Crystal record: MnFe3Co2Ni4 (Pmm2)

This crystal was modelled from MnFe5Ni4 (Pmmm; itself made from NiFe by substitution) by replacing 40% of the Fe by Co in an ordered pattern.

Method
PBEsol: plane-wave DFT, gave the structure
HSE06: hybrid DFT, relaxed for itself
SevenNet-0: machine-learned potential, relaxed for itself

Computing times, on virtual CPUs of a shared AMD EPYC server
Method | k-points | One run
PBEsol | 13×9×3 | 3.2 min on 1 CPU
r2SCAN | 13×9×3 | 3.1 min on 1 CPU
HSE06 | 12×9×3 | 2 min on 16 CPUs
SevenNet-0 | n/a | under 1 s on 1 CPU
One run is the wall time to compute the 10-atom cell from scratch, at fixed geometry with those k-points, plus any analysis of its bands, orbitals and charges, which differs between methods.

The formation energy's elemental references include antiferromagnetic fcc Mn. HSE06 tends to make a metal's bands too wide and its moments too large, so a GGA is often nearer to measurement. Bulk MnFe3Co2Ni4 was computed with parallel spins. At its relaxed geometry under PBEsol, the lower of two antiparallel starts ends about 25 meV per magnetic atom higher, and no other order was tried.

Structure
Orthorhombic, Pmm2 (No. 25), with a = 2.443 Å, b = 3.533 Å, c = 12.248 Å
Mn 1d (1/2, 1/2, 0.0009)
Fe 1a (0, 0, 0.6999), 1a (0, 0, 0.2995), 1a (0, 0, 0.9021)
Co 1a (0, 0, 0.4998), 1a (0, 0, 0.0989)
Ni 1d (1/2, 1/2, 0.5985), 1d (1/2, 1/2, 0.4015), 1d (1/2, 1/2, 0.1984), 1d (1/2, 1/2, 0.8005)

Properties
Property | Method and value
Formation energy (eV/atom) | SevenNet-0 gives −0.002
Spin moment per atom (μB) | HSE06 gives 2.07
Volume per atom (Å³) | SevenNet-0 gives 10.87
Bulk modulus (GPa) | SevenNet-0 gives 156

The hybrid HISS in a DFT program has no result, as its relaxation didn't settle in 14 steps.

Stability
At 0 K, r2SCAN in a DFT program finds no imaginary vibration at the zone centre, though SevenNet-0 finds it unstable, with imaginary vibration in a supercell of 80 atoms (down to 79i cm⁻¹).